Relaxed structures: MgSe

In MgSe, a fraction x of the Mg atoms was replaced by Sr. Every composition used one cell of 8 atoms with 4 of these sites, and the atoms and the lattice relaxed.

MgSe (Fm-3m), relaxed in rev-vdW-DF2 (CP2K):
{"group": "Fm-3m", "cell": {"a": 5.545}, "sites": [["Mg", "4a", 0, 0, 0], ["Se", "4b", 0, 0, 0.5]]}

SrMg3Se4 (Pm-3m), relaxed in PBEsol (VASP):
{"group": "Pm-3m", "cell": {"a": 5.703}, "sites": [["Mg", "3c", 0, 0.5, 0.5], ["Se", "1b", 0.5, 0.5, 0.5], ["Se", "3d", 0, 0, 0.5], ["Sr", "1a", 0, 0, 0]]}

SrMg3Se4 (Pm-3m), relaxed in rev-vdW-DF2 (CP2K):
{"group": "Pm-3m", "cell": {"a": 5.801}, "sites": [["Mg", "3c", 0, 0.5, 0.5], ["Se", "1b", 0.5, 0.5, 0.5], ["Se", "3d", 0, 0, 0.5], ["Sr", "1a", 0, 0, 0]]}

SrMgSe2 (P4/mmm), relaxed in PBEsol (VASP):
{"group": "P4/mmm", "cell": {"a": 4.174, "c": 5.903}, "sites": [["Mg", "1d", 0.5, 0.5, 0.5], ["Se", "1b", 0, 0, 0.5], ["Se", "1c", 0.5, 0.5, 0], ["Sr", "1a", 0, 0, 0]]}

SrMgSe2 (P4/mmm), relaxed in LDA (GPAW):
{"group": "P4/mmm", "cell": {"a": 4.133, "c": 5.844}, "sites": [["Mg", "1d", 0.5, 0.5, 0.5], ["Se", "1b", 0, 0, 0.5], ["Se", "1c", 0.5, 0.5, 0], ["Sr", "1a", 0, 0, 0]]}

SrMgSe2 (P4/mmm), relaxed in r2SCAN+D3(BJ) (VASP):
{"group": "P4/mmm", "cell": {"a": 4.185, "c": 5.914}, "sites": [["Mg", "1d", 0.5, 0.5, 0.5], ["Se", "1b", 0, 0, 0.5], ["Se", "1c", 0.5, 0.5, 0], ["Sr", "1a", 0, 0, 0]]}

SrMgSe2 (P4/mmm), relaxed in rev-vdW-DF2 (CP2K):
{"group": "P4/mmm", "cell": {"a": 4.241, "c": 6.0}, "sites": [["Mg", "1d", 0.5, 0.5, 0.5], ["Se", "1b", 0, 0, 0.5], ["Se", "1c", 0.5, 0.5, 0], ["Sr", "1a", 0, 0, 0]]}

Sr3MgSe4 (Pm-3m), unstable to distortion according to a learned potential, relaxed in rev-vdW-DF2 (CP2K):
{"group": "Pm-3m", "cell": {"a": 6.154}, "sites": [["Mg", "1b", 0.5, 0.5, 0.5], ["Se", "1a", 0, 0, 0], ["Se", "3c", 0, 0.5, 0.5], ["Sr", "3d", 0, 0, 0.5]]}
